Computed properties of Cs2AuCdO (P21/m)

The starting structure is a calculated one from the Alexandria database (agm005000834).

Structure relaxed by r2SCAN in our DFT code. Relaxed separately: PBEsol (our DFT code), the machine-learned potential SevenNet-0 and r2SCAN+D3(BJ) (our DFT code).

Computing times, on virtual CPUs of a shared AMD EPYC server
Method | k-points | One run
r2SCAN (our DFT code) | 5×7×4 | 2.6 min on 1 CPU
r2SCAN (VASP) | 5×7×4 | not given
PBEsol (our DFT code) | 5×7×4 | 1.9 min on 1 CPU
MVS (VASP) | 5×7×4 | not given
r2SCAN+D3(BJ) (our DFT code) | 5×7×4 | 98 s on 1 CPU
HSEsol (our DFT code) | 3×4×2 | 1.7 min on 2 CPUs
HSE06 (our DFT code) | 5×7×4 | 86 s on 8 CPUs
SevenNet-0 | n/a | under 1 s on 1 CPU
One run is the wall time to compute the 10-atom cell from scratch, at fixed geometry with those k-points, plus any analysis of its bands, orbitals and charges, which differs between methods.

The density of states is a broadened average over interpolated bands, and can be 20% or more from the value at the Fermi level itself.

Property | Method and value
Formation energy (eV/atom) | r2SCAN gives −0.763, PBEsol gives −0.656, SevenNet-0 gives −0.681, r2SCAN+D3(BJ) gives −0.758
Volume per atom (Å³) | r2SCAN gives 31.47, PBEsol gives 30.22, SevenNet-0 gives 32.39, r2SCAN+D3(BJ) gives 30.47
Bulk modulus (GPa) | PBEsol gives 17, SevenNet-0 gives 17
Density of states at E_F (states/eV per atom) | r2SCAN gives 0.18, PBEsol gives 0.20, r2SCAN+D3(BJ) gives 0.18
Shear modulus (GPa) | PBEsol gives 4, SevenNet-0 gives 7
Debye temperature from elasticity (K) | PBEsol gives 86, SevenNet-0 gives 110
Highest phonon at Γ (cm⁻¹) | PBEsol gives 452, SevenNet-0 gives 363

It has no band gap in r2SCAN. It has none in HSE06 either.

At 0 K, PBEsol finds no imaginary vibration at the zone centre.

data_Cs2AuCdO
_symmetry_space_group_name_H-M 'P21/m'
_symmetry_Int_Tables_number 11
_cell_length_a 7.472
_cell_length_b 4.891
_cell_length_c 8.955
_cell_angle_alpha 90
_cell_angle_beta 105.96
_cell_angle_gamma 90
loop_
_atom_site_label
_atom_site_fract_x
_atom_site_fract_y
_atom_site_fract_z
O1 0.1636 0.25 0.1827
Cd1 0.4409 0.25 0.3205
Cs1 0.0828 0.75 0.3482
Cs2 0.7761 0.25 0.024
Au1 0.3977 0.25 0.6396